Computed properties of PtAu2CdZn4 (R-3m)

This crystal was built from NiAu2CdZn4 (R-3m; itself made from AuCuZn2 by substitution) by replacing Ni by Pt.

Method
We optimised the atoms and lattice with plane-wave PBEsol in VASP, keeping the symmetry. For comparison we relaxed it with the machine-learned potential MACE-MPA-0.

Computing times, on virtual CPUs of a shared server
Method | k-points | One run
PBEsol (VASP) | 10×10×10 | 2.3 min on 8 CPUs
MS2 (VASP) | 10×10×10 | 9.6 min on 8 CPUs
MACE-MPA-0 | n/a | under 1 s on 1 CPU
One run is the wall time to compute the 8-atom cell from scratch, at fixed geometry with those k-points, plus any analysis of its bands, orbitals and charges, which differs between methods.

A machine-learned potential finds that this structure, once disturbed, distorts and gains at least 24 meV per atom. The density of states is a broadened average over interpolated bands, and can be 20% or more from the value at the Fermi level itself.

Structure
Trigonal, R-3m (No. 166, hexagonal axes), with a = 4.432 Å, c = 21.779 Å
Pt 3b (0, 0, 1/2)
Zn 6c (0, 0, 0.3819), 6c (0, 0, 0.1331)
Cd 3a (0, 0, 0)
Au 6c (0, 0, 0.2557)

Properties
Formation energy (eV/atom): PBEsol gives −0.225, MACE-MPA-0 gives −0.228
Volume per atom (Å³): PBEsol gives 15.43, MACE-MPA-0 gives 16.27
Density of states at E_F (states/eV per atom): PBEsol gives 0.27

It has no band gap in PBEsol.

Stability
At 0 K, MACE-MPA-0 finds almost no stiffness against one strain.